Relaxed structures: CsTe2O6

In CsTe2O6, every Te atom was replaced by S or Se. Each began in the structure of CsTe2O6, and the atoms and the lattice relaxed within its symmetry.

CsTe2O6 (R-3m), relaxed in PBE:
{"group": "R-3m", "cell": {"a": 7.43, "c": 18.521}, "sites": [["Cs", "6c", 0, 0, 0.1235], ["O", "18h", 0.0629, 0.5314, 0.1026], ["O", "18h", 0.0716, 0.5358, 0.3533], ["Te", "3b", 0, 0, 0.5], ["Te", "9e", 0, 0.5, 0]]}

CsTe2O6 (R-3m), relaxed in r2SCAN+D4:
{"group": "R-3m", "cell": {"a": 7.302, "c": 18.329}, "sites": [["Cs", "6c", 0, 0, 0.1226], ["O", "18h", 0.0601, 0.5301, 0.1016], ["O", "18h", 0.073, 0.5365, 0.3517], ["Te", "3b", 0, 0, 0.5], ["Te", "9e", 0, 0.5, 0]]}

CsS2O6 (R-3m), unstable to distortion according to a learned potential, relaxed in r2SCAN+D4:
{"group": "R-3m", "cell": {"a": 6.492, "c": 16.282}, "sites": [["Cs", "6c", 0, 0, 0.1245], ["O", "18h", 0.0594, 0.5297, 0.0985], ["O", "18h", 0.073, 0.5365, 0.3538], ["S", "3b", 0, 0, 0.5], ["S", "9e", 0, 0.5, 0]]}

CsSe2O6 (Fd-3m), unstable to distortion according to a learned potential, relaxed in PBE:
{"group": "Fd-3m", "origin": 2, "cell": {"a": 9.951}, "sites": [["Cs", "8b", 0.125, 0.125, 0.625], ["O", "48f", 0.0712, 0.375, 0.375], ["Se", "16c", 0, 0, 0]]}

CsSe2O6 (R-3m), held on the lattice of CsTe2O6, relaxed in PBE:
{"group": "R-3m", "cell": {"a": 7.43, "c": 18.518}, "sites": [["Cs", "6c", 0, 0, 0.1249], ["O", "18h", 0.0642, 0.5321, 0.1004], ["O", "18h", 0.0728, 0.5364, 0.3556], ["Se", "3b", 0, 0, 0.5], ["Se", "9e", 0, 0.5, 0]]}

CsSe2O6 (R-3m), held on the lattice of CsTe2O6, relaxed in r2SCAN+D4:
{"group": "R-3m", "cell": {"a": 7.302, "c": 18.327}, "sites": [["Cs", "6c", 0, 0, 0.1238], ["O", "18h", 0.0629, 0.5315, 0.0988], ["O", "18h", 0.0736, 0.5368, 0.3544], ["Se", "3b", 0, 0, 0.5], ["Se", "9e", 0, 0.5, 0]]}
